Crystal record: CaTeO3 (P21/m)

This crystal was derived from BaTeO3 (P21/m) by replacing Ba by Ca.

How was it computed?
The geometry is from PBEsol (GPAW, 800 eV cutoff) under symmetry constraints. Single-point runs followed with the hybrid r2SCANh (VASP), r2SCAN (VASP) and BLYP (VASP).

Computing times, on virtual CPUs of a shared Intel Xeon server
Method | k-points | One run
PBEsol (GPAW) | 6×5×4 | 6.1 min on 2 CPUs
BLYP (VASP) | 6×5×4 | not given
r2SCAN (VASP) | 6×5×4 | not given
r2SCANh (VASP) | 4×3×2 | not given
One run is the wall time to compute the 10-atom cell from scratch, at fixed geometry with those k-points, plus any analysis of its bands, orbitals and charges, which differs between methods.

An atom moved by 1.1 Å as the cell relaxed, so its bonds may not be those that it was built with. The cell's proportions changed by 42% as it relaxed. A machine-learned potential finds that this structure, once disturbed, distorts and gains at least 43 meV per atom. Spin-orbit coupling is left out of the properties listed below, though the crystal holds Te.

What does the calculation predict?
Property | Method and value
Band gap (eV) | PBEsol gives 2.83, r2SCANh gives 3.89, r2SCAN gives 3.21, BLYP gives 2.94
Formation energy (eV/atom) | PBEsol gives −1.984
Volume per atom (Å³) | PBEsol gives 15.16
Harmonic-mean electron mass (m_e) | PBEsol gives 0.994, r2SCAN gives 0.999, BLYP gives 1.041
Harmonic-mean hole mass (m_e) | r2SCAN gives 3.36, BLYP gives 6.44

In PBEsol the gap is direct; the valence edge is mainly O p; the conduction edge is mainly Te p and O p. The machine-learned potential SevenNet-l3i5 has no result, as it relaxes the crystal to another structure.

Where are the atoms?
{"space_group": "P21/m (No. 11)", "abc_angstrom": [4.038, 5.436, 6.909], "angles": [90, 91.7, 90], "sites": [["O", "4f", 0.2419, 0.0028, 0.3363], ["O", "2e", 0.2676, 0.25, 0.8448], ["Te", "2e", 0.2341, 0.75, 0.1498], ["Ca", "2e", 0.7438, 0.25, 0.3759]]}

Ca has 6 O at 2.42 to 2.44 Å; Te has 4 O at 1.88 to 2.03 Å.